Relaxed structures: Cu2O

In Cu2O, one Cu atom in 16 was replaced by Mg, Ni or Zn. All runs used one cell of 24 atoms, in which the atoms and the lattice relaxed.

Mg substituting for Cu in Cu2O (Pn-3m), 1 in 16, relaxed in r2SCAN (VASP):
{"group": "R-3m", "cell": {"a": 12.033, "c": 7.538}, "sites": [["Cu", "9e", 0, 0.5, 0], ["Cu", "18f", 0, 0.2505, 0], ["Cu", "18h", 0.0832, 0.1664, 0.6587], ["Mg", "3a", 0, 0, 0], ["O", "6c", 0, 0, 0.2539], ["O", "18h", 0.0012, 0.5006, 0.7544]]}

Mg substituting for Cu in Cu2O (Pn-3m), 1 in 16, relaxed in PBEsol (GPAW):
{"group": "R-3m", "cell": {"a": 11.996, "c": 7.541}, "sites": [["Cu", "9e", 0, 0.5, 0], ["Cu", "18f", 0, 0.2529, 0], ["Cu", "18h", 0.0831, 0.1662, 0.658], ["Mg", "3a", 0, 0, 0], ["O", "6c", 0, 0, 0.2538], ["O", "18h", 0.0012, 0.5006, 0.7547]]}

Ni substituting for Cu in Cu2O (Pn-3m), 1 in 16, spin-polarized, relaxed in r2SCAN (VASP):
{"group": "R-3m", "cell": {"a": 11.842, "c": 7.576}, "sites": [["Cu", "9e", 0, 0.5, 0], ["Cu", "18f", 0, 0.2408, 0], ["Cu", "18h", 0.0838, 0.1676, 0.6679], ["Ni", "3a", 0, 0, 0], ["O", "6c", 0, 0, 0.2457], ["O", "18h", 0.0009, 0.5004, 0.7571]]}

Ni substituting for Cu in Cu2O (Pn-3m), 1 in 16, spin-polarized, relaxed in PBEsol (GPAW):
{"group": "R-3m", "cell": {"a": 11.469, "c": 7.933}, "sites": [["Cu", "9e", 0, 0.5, 0], ["Cu", "18f", 0, 0.2415, 0], ["Cu", "18h", 0.0837, 0.1674, 0.6706], ["Ni", "3a", 0, 0, 0], ["O", "6c", 0, 0, 0.2304], ["O", "18h", 0.0005, 0.5003, 0.2324]]}

Zn substituting for Cu in Cu2O (Pn-3m), 1 in 16, relaxed in r2SCAN (VASP):
{"group": "R-3m", "cell": {"a": 11.737, "c": 7.86}, "sites": [["Cu", "9e", 0, 0.5, 0], ["Cu", "18f", 0, 0.2439, 0], ["Cu", "18h", 0.083, 0.1661, 0.6527], ["O", "6c", 0, 0, 0.2493], ["O", "18h", 0.003, 0.5015, 0.7645], ["Zn", "3a", 0, 0, 0]]}

Zn substituting for Cu in Cu2O (Pn-3m), 1 in 16, relaxed in PBEsol (GPAW):
{"group": "R-3m", "cell": {"a": 11.339, "c": 8.242}, "sites": [["Cu", "9e", 0, 0.5, 0], ["Cu", "18f", 0, 0.2456, 0], ["Cu", "18h", 0.0823, 0.1647, 0.6511], ["O", "6c", 0, 0, 0.2379], ["O", "18h", 0.0035, 0.5017, 0.7749], ["Zn", "3a", 0, 0, 0]]}
